Relaxed structures: MgZn5SSe5

In MgZn5SSe5, one Se atom in 10 (site 5 of 5) was replaced by P, Te or I. All runs used one cell of 24 atoms, in which the atoms and the lattice relaxed.

MgZn5SSe5 (Pm), relaxed in r2SCAN:
{"group": "Pm", "cell": {"a": 6.948, "b": 4.001, "c": 9.812, "beta": 90.05}, "sites": [["Mg", "1b", 0.156, 0.5, 0.3358], ["S", "1b", 0.8234, 0.5, 0.418], ["Se", "1a", 0.3428, 0, 0.4228], ["Se", "1a", 0.6705, 0, 0.0886], ["Se", "1a", 0.9968, 0, 0.7424], ["Se", "1b", 0.1652, 0.5, 0.0747], ["Se", "1b", 0.5038, 0.5, 0.7534], ["Zn", "1a", 0.3357, 0, 0.6716], ["Zn", "1a", 0.6745, 0, 0.3404], ["Zn", "1a", 0.9975, 0, 0.9921], ["Zn", "1b", 0.5037, 0.5, 0.0033], ["Zn", "1b", 0.8301, 0.5, 0.6571]]}

MgZn5SSe5 (Pm), relaxed in r2SCAN+D3(BJ)-ATM:
{"group": "Pm", "cell": {"a": 6.921, "b": 3.985, "c": 9.773, "beta": 90.05}, "sites": [["Mg", "1a", 0.1559, 0, 0.3357], ["S", "1a", 0.8234, 0, 0.4179], ["Se", "1a", 0.1652, 0, 0.0748], ["Se", "1a", 0.5038, 0, 0.7535], ["Se", "1b", 0.3427, 0.5, 0.4227], ["Se", "1b", 0.6705, 0.5, 0.0886], ["Se", "1b", 0.9968, 0.5, 0.7423], ["Zn", "1a", 0.5038, 0, 0.0034], ["Zn", "1a", 0.8301, 0, 0.657], ["Zn", "1b", 0.3356, 0.5, 0.6716], ["Zn", "1b", 0.6747, 0.5, 0.3404], ["Zn", "1b", 0.9974, 0.5, 0.992]]}

MgZn5SSe5 (Pm), relaxed in HISS:
{"group": "Pm", "cell": {"a": 6.943, "b": 3.997, "c": 9.809, "beta": 90.04}, "sites": [["Mg", "1b", 0.1558, 0.5, 0.3358], ["S", "1b", 0.8237, 0.5, 0.418], ["Se", "1a", 0.3425, 0, 0.4226], ["Se", "1a", 0.6705, 0, 0.0884], ["Se", "1a", 0.997, 0, 0.7426], ["Se", "1b", 0.1653, 0.5, 0.075], ["Se", "1b", 0.5037, 0.5, 0.7532], ["Zn", "1a", 0.3356, 0, 0.6713], ["Zn", "1a", 0.6744, 0, 0.3402], ["Zn", "1a", 0.9976, 0, 0.9924], ["Zn", "1b", 0.5037, 0.5, 0.0031], ["Zn", "1b", 0.8304, 0.5, 0.6573]]}

P substituting for Se (site 5 of 5) in MgZn5SSe5 (Pm), 1 in 10, spin-polarized, relaxed in r2SCAN:
24
Lattice="0 -7.9291 0 -6.9037 -3.9646 -0.0007 -0.0009 -3.9646 -9.8523" pbc="T T T"
Zn -6.88 -11.882 -9.769
Zn -6.88 -7.941 -9.769
Zn -3.485 -5.947 -9.752
P -3.488 -5.947 -7.456
Se -3.467 -9.911 -7.424
Se -6.888 -11.905 -7.319
Se -6.888 -7.918 -7.319
Zn -2.368 -7.827 -6.628
Zn -2.368 -4.067 -6.628
Zn -5.733 -9.911 -6.481
Zn -5.614 -5.947 -6.485
Se -2.366 -7.929 -4.184
Se -2.366 -3.965 -4.184
S -5.688 -9.911 -4.133
S -5.686 -5.947 -4.133
Zn -4.656 -11.896 -3.351
Zn -4.656 -7.927 -3.351
Mg -1.078 -5.947 -3.292
Mg -1.074 -1.982 -3.307
Se -4.624 -7.94 -0.883
Se -4.624 -3.954 -0.883
Se -1.142 -5.947 -0.732
Se -1.152 -1.982 -0.749
Zn -3.49 -5.947 -0.025

P substituting for Se (site 5 of 5) in MgZn5SSe5 (Pm), 1 in 10, spin-polarized, relaxed in PBEsol:
24
Lattice="0 -7.8628 0 -6.8966 -3.9314 -0.0108 -0.0153 -3.9314 -9.7896" pbc="T T T"
Zn -6.885 -11.781 -9.709
Zn -6.885 -7.876 -9.709
Zn -3.499 -5.897 -9.698
Se -3.473 -9.829 -7.38
P -3.502 -5.897 -7.413
Se -6.894 -11.807 -7.275
Se -6.894 -7.85 -7.275
Zn -2.368 -7.753 -6.6
Zn -2.368 -4.041 -6.6
Zn -5.732 -9.829 -6.452
Zn -5.613 -5.897 -6.463
Se -2.382 -7.863 -4.17
Se -2.382 -3.931 -4.17
S -5.679 -9.829 -4.117
S -5.677 -5.897 -4.121
Zn -4.659 -11.798 -3.338
Zn -4.659 -7.859 -3.338
Mg -1.074 -5.897 -3.271
Mg -1.068 -1.966 -3.287
Se -4.625 -7.875 -0.884
Se -4.625 -3.92 -0.884
Se -1.145 -5.897 -0.715
Se -1.159 -1.966 -0.732
Zn -3.488 -5.897 -0.027

P substituting for Se (site 5 of 5) in MgZn5SSe5 (Pm), 1 in 10, spin-polarized, relaxed in r2SCAN+D3(BJ)-ATM:
24
Lattice="0 -7.8969 0 -6.8751 -3.9484 -0.0009 -0.0011 -3.9484 -9.8146" pbc="T T T"
Zn -6.851 -11.834 -9.73
Zn -6.851 -7.908 -9.73
Zn -3.471 -5.923 -9.716
Se -3.452 -9.871 -7.396
P -3.474 -5.923 -7.427
Se -6.86 -11.857 -7.291
Se -6.86 -7.885 -7.291
Zn -2.359 -7.796 -6.603
Zn -2.359 -4.05 -6.603
Zn -5.71 -9.871 -6.457
Zn -5.591 -5.923 -6.459
Se -2.356 -7.897 -4.169
Se -2.356 -3.948 -4.169
S -5.665 -9.871 -4.118
S -5.663 -5.923 -4.118
Zn -4.638 -11.847 -3.339
Zn -4.638 -7.895 -3.339
Mg -1.073 -5.923 -3.278
Mg -1.07 -1.974 -3.292
Se -4.605 -7.908 -0.881
Se -4.605 -3.937 -0.881
Se -1.137 -5.923 -0.73
Se -1.148 -1.974 -0.746
Zn -3.476 -5.923 -0.025

Te substituting for Se (site 5 of 5) in MgZn5SSe5 (Pm), 1 in 10, relaxed in r2SCAN:
24
Lattice="0 -8.0601 0 -6.9947 -4.03 0.0051 0.0072 -4.03 -9.8746" pbc="T T T"
Zn -6.968 -12.1 -9.788
Zn -6.968 -8.05 -9.788
Te -3.517 -6.045 -7.457
Se -3.525 -10.075 -7.436
Se -6.967 -12.087 -7.324
Se -6.967 -8.063 -7.324
Zn -2.297 -12.008 -6.579
Zn -2.297 -8.142 -6.579
Zn -5.805 -10.075 -6.478
Zn -5.893 -6.045 -6.445
S -5.759 -10.075 -4.126
Se -2.388 -8.075 -4.137
S -5.776 -6.045 -4.112
Se -2.388 -4.015 -4.137
Zn -4.724 -12.097 -3.376
Zn -4.724 -8.053 -3.376
Mg -1.088 -6.045 -3.315
Mg -1.081 -2.015 -3.284
Se -4.699 -8.042 -0.903
Se -4.699 -4.049 -0.903
Se -1.153 -6.045 -0.735
Se -1.125 -2.015 -0.738
Zn -3.521 -10.075 -0.177
Zn -3.517 -6.045 -0.032

Te substituting for Se (site 5 of 5) in MgZn5SSe5 (Pm), 1 in 10, relaxed in PBEsol:
24
Lattice="0 -8.0134 0 -6.9614 -4.0067 0.0038 0.0054 -4.0067 -9.8207" pbc="T T T"
Zn -6.934 -12.031 -9.731
Zn -6.934 -8.002 -9.731
Se -3.513 -10.017 -7.4
Te -3.504 -6.01 -7.422
Se -6.933 -12.017 -7.282
Se -6.933 -8.017 -7.282
Zn -2.288 -11.938 -6.549
Zn -2.288 -8.096 -6.549
Zn -5.777 -10.017 -6.441
Zn -5.864 -6.01 -6.409
S -5.721 -10.017 -4.107
Se -2.387 -8.028 -4.121
S -5.738 -6.01 -4.092
Se -2.387 -3.992 -4.121
Zn -4.706 -12.027 -3.358
Zn -4.706 -8.007 -3.358
Mg -1.079 -6.01 -3.299
Mg -1.072 -2.003 -3.264
Se -4.679 -7.995 -0.9
Se -4.679 -4.025 -0.9
Se -1.149 -6.01 -0.721
Se -1.119 -2.003 -0.72
Zn -3.506 -10.017 -0.18
Zn -3.503 -6.01 -0.034

Te substituting for Se (site 5 of 5) in MgZn5SSe5 (Pm), 1 in 10, relaxed in r2SCAN+D3(BJ)-ATM:
24
Lattice="0 -8.0267 0 -6.9664 -4.0133 0.005 0.0071 -4.0133 -9.8339" pbc="T T T"
Zn -6.939 -12.05 -9.747
Zn -6.939 -8.017 -9.747
Se -3.512 -10.033 -7.406
Te -3.503 -6.02 -7.428
Se -6.938 -12.037 -7.294
Se -6.938 -8.03 -7.294
Zn -2.288 -11.957 -6.552
Zn -2.288 -8.109 -6.552
Zn -5.781 -10.033 -6.451
Zn -5.869 -6.02 -6.419
S -5.736 -10.033 -4.109
Se -2.378 -8.041 -4.118
S -5.752 -6.02 -4.094
Se -2.378 -3.999 -4.118
Zn -4.706 -12.047 -3.363
Zn -4.706 -8.02 -3.363
Mg -1.083 -6.02 -3.3
Mg -1.076 -2.007 -3.27
Se -4.681 -8.008 -0.9
Se -4.681 -4.032 -0.9
Se -1.148 -6.02 -0.732
Se -1.119 -2.007 -0.734
Zn -3.507 -10.033 -0.179
Zn -3.504 -6.02 -0.033

Te substituting for Se (site 5 of 5) in MgZn5SSe5 (Pm), 1 in 10, relaxed in HISS:
24
Lattice="0 -8.0509 0 -6.9888 -4.0255 0.004 0.0056 -4.0255 -9.8707" pbc="T T T"
Zn -6.965 -12.086 -9.789
Zn -6.965 -8.041 -9.789
Te -3.514 -6.038 -7.451
Se -3.522 -10.064 -7.432
Se -6.963 -12.074 -7.325
Se -6.963 -8.053 -7.325
Zn -2.295 -11.994 -6.576
Zn -2.295 -8.134 -6.576
Zn -5.802 -10.064 -6.479
Zn -5.89 -6.038 -6.445
S -5.757 -10.064 -4.127
Se -2.385 -8.066 -4.135
S -5.773 -6.038 -4.111
Se -2.385 -4.011 -4.135
Zn -4.719 -12.083 -3.373
Zn -4.719 -8.044 -3.373
Mg -1.086 -6.038 -3.315
Mg -1.079 -2.013 -3.282
Se -4.695 -8.033 -0.901
Se -4.695 -4.044 -0.901
Se -1.153 -6.038 -0.738
Se -1.127 -2.013 -0.74
Zn -3.519 -10.064 -0.174
Zn -3.514 -6.038 -0.031

Te substituting for Se (site 5 of 5) in MgZn5SSe5 (Pm), 1 in 10, relaxed in HSE06:
24
Lattice="0 -8.1016 0 -7.03 -4.0508 0.0044 0.0062 -4.0508 -9.9276" pbc="T T T"
Zn -7.007 -12.162 -9.849
Zn -7.007 -8.092 -9.849
Se -3.542 -10.127 -7.473
Te -3.534 -6.076 -7.492
Se -7.003 -12.15 -7.369
Se -7.003 -8.104 -7.369
Zn -2.308 -12.07 -6.61
Zn -2.308 -8.184 -6.61
Zn -5.837 -10.127 -6.515
Zn -5.925 -6.076 -6.482
Se -2.394 -8.116 -4.153
Se -2.394 -4.036 -4.153
S -5.796 -10.127 -4.147
S -5.812 -6.076 -4.132
Zn -4.747 -12.159 -3.392
Zn -4.747 -8.095 -3.392
Mg -1.093 -6.076 -3.336
Mg -1.086 -2.025 -3.303
Se -4.722 -8.083 -0.905
Se -4.722 -4.069 -0.905
Se -1.16 -6.076 -0.75
Se -1.133 -2.025 -0.751
Zn -3.538 -10.127 -0.174
Zn -3.533 -6.076 -0.031

I substituting for Se (site 5 of 5) in MgZn5SSe5 (Pm), 1 in 10, relaxed in r2SCAN:
24
Lattice="0 -8.1298 0 -7.0595 -4.0649 0.0165 0.0234 -4.0649 -9.919" pbc="T T T"
Zn -7.017 -12.223 -9.855
Zn -7.017 -8.102 -9.855
Se -3.572 -10.162 -7.476
I -3.531 -6.097 -7.457
Se -7.003 -12.175 -7.366
Se -7.003 -8.15 -7.366
Zn -2.206 -11.934 -6.524
Zn -5.843 -10.162 -6.475
Zn -2.206 -8.391 -6.524
Zn -6.122 -14.227 -6.399
S -5.813 -10.162 -4.13
Se -2.414 -8.139 -4.125
S -5.82 -6.097 -4.11
Se -2.414 -4.056 -4.125
Zn -4.786 -12.187 -3.381
Zn -4.786 -8.137 -3.381
Mg -1.081 -6.097 -3.335
Mg -1.081 -2.032 -3.288
Se -4.745 -8.1 -0.885
Se -4.745 -4.094 -0.885
Se -1.167 -6.097 -0.75
Se -1.128 -2.032 -0.725
Zn -3.542 -10.162 -0.402
Zn -3.532 -6.097 -0.057

I substituting for Se (site 5 of 5) in MgZn5SSe5 (Pm), 1 in 10, relaxed in PBEsol:
24
Lattice="0 -8.0776 0 -7.0279 -4.0388 0.0134 0.0191 -4.0388 -9.8558" pbc="T T T"
Zn -6.989 -12.145 -9.793
Zn -6.989 -8.049 -9.793
Se -3.562 -10.097 -7.437
I -3.524 -6.058 -7.416
Se -6.973 -12.093 -7.32
Se -6.973 -8.101 -7.32
Zn -2.208 -11.872 -6.498
Zn -2.208 -8.322 -6.498
Zn -6.085 -14.136 -6.364
Zn -5.815 -10.097 -6.432
S -5.774 -10.097 -4.105
Se -2.418 -8.084 -4.108
S -5.782 -6.058 -4.086
Se -2.418 -4.032 -4.108
Zn -4.766 -12.11 -3.356
Zn -4.766 -8.084 -3.356
Mg -1.07 -6.058 -3.318
Mg -1.074 -2.019 -3.271
Se -4.728 -8.046 -0.879
Se -4.728 -4.071 -0.879
Se -1.163 -6.058 -0.738
Se -1.123 -2.019 -0.708
Zn -3.528 -10.097 -0.386
Zn -3.515 -6.058 -0.06

I substituting for Se (site 5 of 5) in MgZn5SSe5 (Pm), 1 in 10, relaxed in r2SCAN+D3(BJ)-ATM:
24
Lattice="0 -8.0935 0 -7.0307 -4.0468 0.0203 0.0288 -4.0468 -9.8635" pbc="T T T"
Zn -6.98 -12.167 -9.797
Zn -6.98 -8.067 -9.797
Se -3.557 -10.117 -7.437
I -3.514 -6.07 -7.414
Se -6.97 -12.117 -7.321
Se -6.97 -8.117 -7.321
Zn -2.192 -11.877 -6.485
Zn -2.192 -8.357 -6.485
Zn -6.095 -14.164 -6.362
Zn -5.814 -10.117 -6.44
S -5.787 -10.117 -4.104
Se -2.405 -8.101 -4.096
S -5.794 -6.07 -4.081
Se -2.405 -4.04 -4.096
Zn -4.767 -12.133 -3.362
Zn -4.767 -8.101 -3.362
Mg -1.072 -6.07 -3.314
Mg -1.075 -2.023 -3.271
Se -4.726 -8.064 -0.878
Se -4.726 -4.076 -0.878
Se -1.161 -6.07 -0.742
Se -1.121 -2.023 -0.718
Zn -3.525 -10.117 -0.395
Zn -3.518 -6.07 -0.059

I substituting for Se (site 5 of 5) in MgZn5SSe5 (Pm), 1 in 10, relaxed in HSE06:
24
Lattice="0 -8.1966 0 -7.0878 -4.0983 0.0036 0.0052 -4.0983 -9.9771" pbc="T T T"
Zn -7.071 -16.37 -9.939
Zn -7.071 -12.318 -9.939
Se -3.59 -10.246 -7.52
I -3.553 -6.147 -7.491
Se -7.044 -12.274 -7.43
Se -7.044 -8.217 -7.43
Zn -2.225 -12.031 -6.558
Zn -2.225 -8.461 -6.558
Zn -5.885 -10.246 -6.527
Zn -6.179 -14.344 -6.442
S -5.846 -10.246 -4.166
Se -2.421 -8.203 -4.148
S -5.855 -6.147 -4.14
Se -2.421 -4.092 -4.148
Zn -4.816 -12.288 -3.41
Zn -4.816 -8.203 -3.41
Mg -1.087 -6.147 -3.357
Mg -1.092 -2.049 -3.318
Se -4.76 -8.17 -0.896
Se -4.76 -4.125 -0.896
Se -1.167 -6.147 -0.766
Se -1.139 -2.049 -0.747
Zn -3.561 -10.246 -0.396
Zn -3.546 -6.147 -0.065
